Relaxed structures: TiFe5Co6

Shear strain was applied to TiFe5Co6 between [001] and [010]. The strain is the decrease of the right angle between them, in hundredths of a radian. Indices refer to the conventional cell of the ordered crystal (P2/m). On the cubic axes of the simpler crystal in which Ti and Fe aren't told apart, [001] is of the type <110> and [010] is of the type <100>. Only the atoms relaxed in the strained cells.

TiFe5Co6 (P2/m), +0.75% shear strain between [001] and [010], spin-polarized, relaxed in LDA (VASP):
{"group": "P-1", "cell": {"a": 2.848, "b": 6.159, "c": 7.777, "alpha": 71.33, "beta": 89.57, "gamma": 89.86}, "sites": [["Co", "2i", 0.4995, 0.0039, 0.7443], ["Co", "2i", 0.4999, 0.3418, 0.9148], ["Co", "2i", 0.5, 0.6687, 0.5832], ["Fe", "1b", 0, 0, 0.5], ["Fe", "2i", 0.0002, 0.6612, 0.337], ["Fe", "2i", 0.0002, 0.3311, 0.1697], ["Ti", "1a", 0, 0, 0]]}

TiFe5Co6 (P2/m), +1.5% shear strain between [001] and [010], spin-polarized, relaxed in LDA (VASP):
{"group": "P-1", "cell": {"a": 2.848, "b": 6.159, "c": 7.778, "alpha": 71.33, "beta": 89.14, "gamma": 89.72}, "sites": [["Co", "2i", 0.4989, 0.004, 0.7443], ["Co", "2i", 0.4999, 0.3418, 0.9148], ["Co", "2i", 0.5, 0.6688, 0.5832], ["Fe", "1b", 0, 0, 0.5], ["Fe", "2i", 0.0004, 0.6612, 0.337], ["Fe", "2i", 0.0004, 0.3311, 0.1697], ["Ti", "1a", 0, 0, 0]]}

TiFe5Co6 (P2/m), +2.25% shear strain between [001] and [010], spin-polarized, relaxed in LDA (VASP):
{"group": "P-1", "cell": {"a": 2.848, "b": 6.159, "c": 7.778, "alpha": 71.33, "beta": 88.71, "gamma": 89.59}, "sites": [["Co", "2i", 0.4983, 0.004, 0.7442], ["Co", "2i", 0.4998, 0.3418, 0.9148], ["Co", "2i", 0.4999, 0.6688, 0.5831], ["Fe", "1b", 0, 0, 0.5], ["Fe", "2i", 0.0006, 0.6612, 0.337], ["Fe", "2i", 0.0006, 0.3311, 0.1697], ["Ti", "1a", 0, 0, 0]]}
